Relaxed structures: PdAu4In

One point defect at a time was put into PdAu4In: Pd vacancy; In vacancy; Au vacancy (next to 7 Au, 3 In and 2 Pd). The perfect cell has 36 atoms. Its lattice was held, and the atoms relaxed.

PdAu4In (C2/m), relaxed in r2SCAN:
{"group": "C2/m", "cell": {"a": 9.428, "b": 4.156, "c": 5.757, "beta": 111.15}, "sites": [["Au", "4i", 0.1652, 0.5, 0.8367], ["Au", "4i", 0.1654, 0.5, 0.3299], ["In", "2c", 0, 0, 0.5], ["Pd", "2a", 0, 0, 0]]}

PdAu4In (C2/m), relaxed in PBEsol:
{"group": "C2/m", "cell": {"a": 9.326, "b": 4.125, "c": 5.708, "beta": 111.15}, "sites": [["Au", "4i", 0.1655, 0.5, 0.3293], ["Au", "4i", 0.1658, 0.5, 0.8367], ["In", "2c", 0, 0, 0.5], ["Pd", "2a", 0, 0, 0]]}

A neutral Pd vacancy in PdAu4In (C2/m), 36-atom cell, relaxed in r2SCAN:
{"group": "C2/m", "cell": {"a": 11.964, "b": 12.468, "c": 9.428, "beta": 116.16}, "sites": [["Au", "4i", 0.0809, 0.5, 0.2476], ["Au", "4i", 0.0819, 0, 0.7473], ["Au", "4i", 0.1654, 0.5, 0.0001], ["Au", "4i", 0.1657, 0, 0.4968], ["Au", "8j", 0.0819, 0.1645, 0.2462], ["Au", "8j", 0.0822, 0.3311, 0.749], ["Au", "8j", 0.1606, 0.1617, 0], ["Au", "8j", 0.1644, 0.3334, 0.5008], ["In", "4i", 0.2481, 0, 0.2451], ["In", "8j", 0.2491, 0.3332, 0.2483], ["Pd", "2d", 0, 0.5, 0.5], ["Pd", "4g", 0, 0.3321, 0], ["Pd", "4h", 0, 0.1654, 0.5]]}

A neutral Pd vacancy in PdAu4In (C2/m), 36-atom cell, relaxed in PBEsol:
{"group": "C2/m", "cell": {"a": 11.852, "b": 12.375, "c": 9.326, "beta": 116.06}, "sites": [["Au", "4i", 0.0809, 0.5, 0.2481], ["Au", "4i", 0.0814, 0, 0.7484], ["Au", "4i", 0.1653, 0.5, 0.9998], ["Au", "4i", 0.1653, 0, 0.4971], ["Au", "8j", 0.0819, 0.1655, 0.2478], ["Au", "8j", 0.0826, 0.3318, 0.7495], ["Au", "8j", 0.1603, 0.1625, 0.9995], ["Au", "8j", 0.1642, 0.3338, 0.5004], ["In", "4i", 0.2463, 0, 0.2442], ["In", "8j", 0.2495, 0.3334, 0.2484], ["Pd", "2d", 0, 0.5, 0.5], ["Pd", "4g", 0, 0.3326, 0], ["Pd", "4h", 0, 0.1657, 0.5]]}

A neutral In vacancy in PdAu4In (C2/m), 36-atom cell, relaxed in r2SCAN:
{"group": "C2/m", "cell": {"a": 11.964, "b": 12.468, "c": 9.428, "beta": 116.16}, "sites": [["Au", "4i", 0.0835, 0.5, 0.2539], ["Au", "4i", 0.0855, 0, 0.7502], ["Au", "4i", 0.1681, 0, 0.5032], ["Au", "4i", 0.1687, 0.5, 0.9994], ["Au", "8j", 0.0852, 0.3385, 0.7456], ["Au", "8j", 0.0856, 0.1691, 0.2537], ["Au", "8j", 0.1637, 0.3398, 0.5024], ["Au", "8j", 0.168, 0.1677, 0.0031], ["In", "2a", 0, 0, 0], ["In", "4g", 0, 0.3351, 0], ["In", "4h", 0, 0.1705, 0.5], ["Pd", "4i", 0.2433, 0, 0.2472], ["Pd", "8j", 0.2498, 0.1673, 0.7477]]}

A neutral In vacancy in PdAu4In (C2/m), 36-atom cell, relaxed in PBEsol:
{"group": "C2/m", "cell": {"a": 11.852, "b": 12.375, "c": 9.326, "beta": 116.06}, "sites": [["Au", "4i", 0.0837, 0.5, 0.2547], ["Au", "4i", 0.0855, 0, 0.7506], ["Au", "4i", 0.1679, 0, 0.5024], ["Au", "4i", 0.1688, 0.5, 0.9995], ["Au", "8j", 0.0853, 0.3382, 0.746], ["Au", "8j", 0.0861, 0.1688, 0.2536], ["Au", "8j", 0.1642, 0.3391, 0.5018], ["Au", "8j", 0.168, 0.1677, 0.0022], ["In", "2a", 0, 0, 0], ["In", "4g", 0, 0.3351, 0], ["In", "4h", 0, 0.1703, 0.5], ["Pd", "4i", 0.2451, 0, 0.2486], ["Pd", "8j", 0.2497, 0.1671, 0.7478]]}

A neutral Au vacancy (next to 7 Au, 3 In and 2 Pd) in PdAu4In (C2/m), 36-atom cell, relaxed in r2SCAN:
35
Lattice="-2.6585 6.234 -5.3587 -2.6585 -6.234 -5.3587 -9.428 0 0.0377" pbc="T T T"
Au -11.974 0 -9.77
Au -13.842 -2.03 -8.883
Au -9.135 0 -8.893
Au -13.842 2.03 -8.883
In -11.119 -2.017 -7.97
In -6.198 0 -7.97
In -11.119 2.017 -7.97
Au -3.552 -4.155 -7.128
Au -8.245 -2.075 -7.097
Au -8.245 2.075 -7.097
Au -3.552 4.155 -7.128
Au -10.202 -4.153 -6.211
Au -5.446 -2.107 -6.236
Au -10.257 0 -6.209
Au -5.446 2.107 -6.236
Au -10.202 4.153 -6.211
Pd -7.304 0 -5.354
Pd -7.404 -4.192 -5.325
Pd -12.081 -2.085 -5.327
Pd -12.081 2.085 -5.327
Pd -7.404 4.192 -5.325
Au -4.466 0 -4.658
Au -9.265 -2.077 -4.463
Au -9.265 2.077 -4.463
Au -4.551 -4.173 -4.447
Au -4.551 4.173 -4.447
Au -6.497 -2.095 -3.586
Au -1.788 0 -3.599
Au -6.497 2.095 -3.586
In -3.706 -2.049 -2.696
In -8.403 0 -2.67
In -3.706 2.049 -2.696
Au -5.61 0 -1.773
Au -2.84 0 -0.853
Pd -0.009 0 -0.001

A neutral Au vacancy (next to 7 Au, 3 In and 2 Pd) in PdAu4In (C2/m), 36-atom cell, relaxed in PBEsol:
35
Lattice="-2.6273 6.1874 -5.312 -2.6273 -6.1874 -5.312 -9.3257 0 0.0416" pbc="T T T"
Au -11.843 0 -9.698
Au -13.691 -2.025 -8.815
Au -9.029 0 -8.816
Au -13.691 2.025 -8.815
In -10.994 -1.993 -7.896
In -6.126 0 -7.9
In -10.994 1.993 -7.896
Au -3.511 -4.123 -7.061
Au -3.511 4.123 -7.061
Au -8.156 -2.059 -7.029
Au -8.156 2.059 -7.029
Au -10.082 -4.118 -6.16
Au -5.382 -2.092 -6.18
Au -5.382 2.092 -6.18
Au -10.082 4.118 -6.16
Au -10.116 0 -6.138
Pd -7.318 -4.161 -5.277
Pd -11.952 -2.062 -5.277
Pd -7.235 0 -5.302
Pd -11.952 2.062 -5.277
Pd -7.318 4.161 -5.277
Au -4.435 0 -4.598
Au -4.505 -4.143 -4.408
Au -9.17 -2.071 -4.414
Au -9.17 2.071 -4.414
Au -4.505 4.143 -4.408
Au -6.422 -2.08 -3.557
Au -1.765 0 -3.566
Au -6.422 2.08 -3.557
In -3.663 -2.037 -2.668
In -3.663 2.037 -2.668
In -8.311 0 -2.645
Au -5.548 0 -1.757
Au -2.801 0 -0.845
Pd -0.006 0 -0.005
